Relaxed structures: TiTa4Mn5

In TiTa4Mn5, every Mn atom was replaced by Cr, Hf or Re. Each began in the structure of TiTa4Mn5, and the atoms and the lattice relaxed within its symmetry.

TiTa4Mn5 (P4/mmm), relaxed in r2SCAN-L (VASP):
{"group": "P4/mmm", "cell": {"a": 3.041, "c": 15.183}, "sites": [["Mn", "1d", 0.5, 0.5, 0.5], ["Mn", "2h", 0.5, 0.5, 0.0989], ["Mn", "2h", 0.5, 0.5, 0.299], ["Ta", "2g", 0, 0, 0.196], ["Ta", "2g", 0, 0, 0.3986], ["Ti", "1a", 0, 0, 0]]}

TiTa4Mn5 (P4/mmm), relaxed in HSE06 (our DFT code):
{"group": "P4/mmm", "cell": {"a": 3.03, "c": 15.12}, "sites": [["Mn", "1d", 0.5, 0.5, 0.5], ["Mn", "2h", 0.5, 0.5, 0.0999], ["Mn", "2h", 0.5, 0.5, 0.2998], ["Ta", "2g", 0, 0, 0.1958], ["Ta", "2g", 0, 0, 0.3987], ["Ti", "1a", 0, 0, 0]]}

TiTa4Cr5 (P4/mmm), relaxed in r2SCAN-L (VASP):
{"group": "P4/mmm", "cell": {"a": 3.08, "c": 15.344}, "sites": [["Cr", "1d", 0.5, 0.5, 0.5], ["Cr", "2h", 0.5, 0.5, 0.0979], ["Cr", "2h", 0.5, 0.5, 0.2983], ["Ta", "2g", 0, 0, 0.1973], ["Ta", "2g", 0, 0, 0.3992], ["Ti", "1a", 0, 0, 0]]}

TiTa4Hf5 (P4/mmm), unstable to distortion according to a learned potential, relaxed in PBEsol (our DFT code):
{"group": "P4/mmm", "cell": {"a": 3.555, "c": 15.291}, "sites": [["Hf", "1d", 0.5, 0.5, 0.5], ["Hf", "2h", 0.5, 0.5, 0.0997], ["Hf", "2h", 0.5, 0.5, 0.3001], ["Ta", "2g", 0, 0, 0.1975], ["Ta", "2g", 0, 0, 0.4041], ["Ti", "1a", 0, 0, 0]]}

TiTa4Hf5 (P4/mmm), unstable to distortion according to a learned potential, relaxed in r2SCAN-L (VASP):
{"group": "P4/mmm", "cell": {"a": 3.57, "c": 15.737}, "sites": [["Hf", "1d", 0.5, 0.5, 0.5], ["Hf", "2h", 0.5, 0.5, 0.0993], ["Hf", "2h", 0.5, 0.5, 0.3007], ["Ta", "2g", 0, 0, 0.1968], ["Ta", "2g", 0, 0, 0.4068], ["Ti", "1a", 0, 0, 0]]}

TiTa4Re5 (P4/mmm), relaxed in PBEsol (our DFT code):
{"group": "P4/mmm", "cell": {"a": 3.158, "c": 15.755}, "sites": [["Re", "1d", 0.5, 0.5, 0.5], ["Re", "2h", 0.5, 0.5, 0.0976], ["Re", "2h", 0.5, 0.5, 0.2986], ["Ta", "2g", 0, 0, 0.196], ["Ta", "2g", 0, 0, 0.3987], ["Ti", "1a", 0, 0, 0]]}

TiTa4Re5 (P4/mmm), relaxed in r2SCAN-L (VASP):
{"group": "P4/mmm", "cell": {"a": 3.184, "c": 15.886}, "sites": [["Re", "1d", 0.5, 0.5, 0.5], ["Re", "2h", 0.5, 0.5, 0.0979], ["Re", "2h", 0.5, 0.5, 0.2988], ["Ta", "2g", 0, 0, 0.196], ["Ta", "2g", 0, 0, 0.3987], ["Ti", "1a", 0, 0, 0]]}

TiTa4Re5 (P4/mmm), relaxed in HSE06 (our DFT code):
{"group": "P4/mmm", "cell": {"a": 3.169, "c": 15.811}, "sites": [["Re", "1d", 0.5, 0.5, 0.5], ["Re", "2h", 0.5, 0.5, 0.0982], ["Re", "2h", 0.5, 0.5, 0.2989], ["Ta", "2g", 0, 0, 0.196], ["Ta", "2g", 0, 0, 0.3987], ["Ti", "1a", 0, 0, 0]]}

TiTa4Re5 (P4/mmm), held on the lattice of TiTa4Mn5, relaxed in r2SCAN (our DFT code):
{"group": "P4/mmm", "cell": {"a": 3.032, "c": 15.126}, "sites": [["Re", "1d", 0.5, 0.5, 0.5], ["Re", "2h", 0.5, 0.5, 0.0961], ["Re", "2h", 0.5, 0.5, 0.2979], ["Ta", "2g", 0, 0, 0.1955], ["Ta", "2g", 0, 0, 0.3985], ["Ti", "1a", 0, 0, 0]]}

TiTa4Re5 (P4/mmm), held on the lattice of TiTa4Mn5, relaxed in PBEsol (our DFT code):
{"group": "P4/mmm", "cell": {"a": 3.013, "c": 15.03}, "sites": [["Re", "1d", 0.5, 0.5, 0.5], ["Re", "2h", 0.5, 0.5, 0.0955], ["Re", "2h", 0.5, 0.5, 0.2977], ["Ta", "2g", 0, 0, 0.1955], ["Ta", "2g", 0, 0, 0.3985], ["Ti", "1a", 0, 0, 0]]}

TiTa4Re5 (P4/mmm), held on the lattice of TiTa4Mn5, relaxed in r2SCAN-L (VASP):
{"group": "P4/mmm", "cell": {"a": 3.041, "c": 15.182}, "sites": [["Re", "1d", 0.5, 0.5, 0.5], ["Re", "2h", 0.5, 0.5, 0.0958], ["Re", "2h", 0.5, 0.5, 0.2979], ["Ta", "2g", 0, 0, 0.1955], ["Ta", "2g", 0, 0, 0.3985], ["Ti", "1a", 0, 0, 0]]}
